SiHfSe4 (Cmmm)

This crystal was modelled from SnGeO4 (Cmmm; itself made from SnO2 by substitution) by replacing O by Se, then replacing Ge by Hf, then replacing Sn by Si.

How was it computed?
VASP relaxed the cell in PBE, with PBE PAW potentials (Si, Se, Hf_pv), a 450 eV cutoff, Gaussian smearing of 0.1 eV. A copy was also relaxed with the machine-learned potential PET-OMAD-S.

Computing times, on virtual CPUs of a shared server
Method | k-points | One run
PBE (VASP) | 6×6×10 | 1.7 min on 1 CPU
revTPSS (VASP) | 6×6×10 | 2.8 min on 2 CPUs
PET-OMAD-S | n/a | under 1 s on 1 CPU
One run is the wall time to compute the 6-atom cell from scratch, at fixed geometry with those k-points, plus any analysis of its bands, orbitals and charges, which differs between methods.

A machine-learned potential finds that this structure, once disturbed, distorts and gains at least 47 meV per atom. The density of states is a broadened average over interpolated bands, and can be 20% or more from the value at the Fermi level itself.

Where are the atoms?
The crystal is orthorhombic (Cmmm). Its primitive cell in extended XYZ format, in Å:
6
Lattice="4.3376 -4.4607 0 4.3376 4.4607 0 0 0 3.6977" pbc="T T T"
Se 1.606 0 1.849
Se 7.069 0 1.849
Se 4.338 -1.841 0
Se 4.338 1.841 0
Hf 4.338 0 1.849
Si 0 0 0

What does the calculation predict?
Property | Method and value
Formation energy (eV/atom) | PBE gives −0.613, PET-OMAD-S gives −0.630
Volume per atom (Å³) | PBE gives 23.85, PET-OMAD-S gives 22.81
Density of states at E_F (states/eV per atom) | PBE gives 0.18
Highest phonon at Γ (cm⁻¹) | PBE gives 357, PET-OMAD-S gives 376

It has no band gap in PBE, and the states at the Fermi level are mainly Se p.

What is known of its stability?
At 0 K, PBE finds it unstable, with imaginary vibration at the zone centre (down to 86i cm⁻¹).